Relaxed structures: SiC

Biaxial strain was applied to SiC in the (0001) plane. Positive strain is tensile. The atoms and the rest of the lattice relaxed, so that the only stress is the imposed one.

SiC (P63mc), relaxed in PBE+D3(BJ) (SIESTA):
{"group": "P6_3mc", "cell": {"a": 3.085, "c": 5.065}, "sites": [["C", "2b", "1/3", "2/3", 0.8752], ["Si", "2b", "1/3", "2/3", 0.4998]]}

SiC (P63mc), -0.8% biaxial strain in the (0001) plane, relaxed in PBEsol (VASP):
{"group": "P6_3mc", "cell": {"a": 3.053, "c": 5.059}, "sites": [["C", "2b", "1/3", "2/3", 0.8748], ["Si", "2b", "1/3", "2/3", 0.5002]]}

SiC (P63mc), -0.8% biaxial strain in the (0001) plane, relaxed in PBE+D3(BJ) (SIESTA):
{"group": "P6_3mc", "cell": {"a": 3.06, "c": 5.073}, "sites": [["C", "2b", "1/3", "2/3", 0.8747], ["Si", "2b", "1/3", "2/3", 0.5003]]}

SiC (P63mc), +0.8% biaxial strain in the (0001) plane, relaxed in PBEsol (VASP):
{"group": "P6_3mc", "cell": {"a": 3.102, "c": 5.042}, "sites": [["C", "2b", "1/3", "2/3", 0.8759], ["Si", "2b", "1/3", "2/3", 0.4991]]}

SiC (P63mc), +0.8% biaxial strain in the (0001) plane, relaxed in PBE+D3(BJ) (SIESTA):
{"group": "P6_3mc", "cell": {"a": 3.109, "c": 5.058}, "sites": [["C", "2b", "1/3", "2/3", 0.8758], ["Si", "2b", "1/3", "2/3", 0.4992]]}

SiC (P63mc), +1.6% biaxial strain in the (0001) plane, relaxed in PBEsol (VASP):
{"group": "P6_3mc", "cell": {"a": 3.127, "c": 5.034}, "sites": [["C", "2b", "1/3", "2/3", 0.8764], ["Si", "2b", "1/3", "2/3", 0.4986]]}

SiC (P63mc), +1.6% biaxial strain in the (0001) plane, relaxed in PBE+D3(BJ) (SIESTA):
{"group": "P6_3mc", "cell": {"a": 3.134, "c": 5.051}, "sites": [["C", "2b", "1/3", "2/3", 0.8763], ["Si", "2b", "1/3", "2/3", 0.4987]]}

SiC (P63mc), +1.6% biaxial strain in the (0001) plane, other dimensions held, relaxed in PBEsol (VASP):
{"group": "P6_3mc", "cell": {"a": 3.127, "c": 5.051}, "sites": [["C", "2b", "1/3", "2/3", 0.8762], ["Si", "2b", "1/3", "2/3", 0.4988]]}

SiC (P63mc), +1.6% biaxial strain in the (0001) plane, other dimensions held, relaxed in PBE+D3(BJ) (SIESTA):
{"group": "P6_3mc", "cell": {"a": 3.134, "c": 5.065}, "sites": [["C", "2b", "1/3", "2/3", 0.8761], ["Si", "2b", "1/3", "2/3", 0.4989]]}
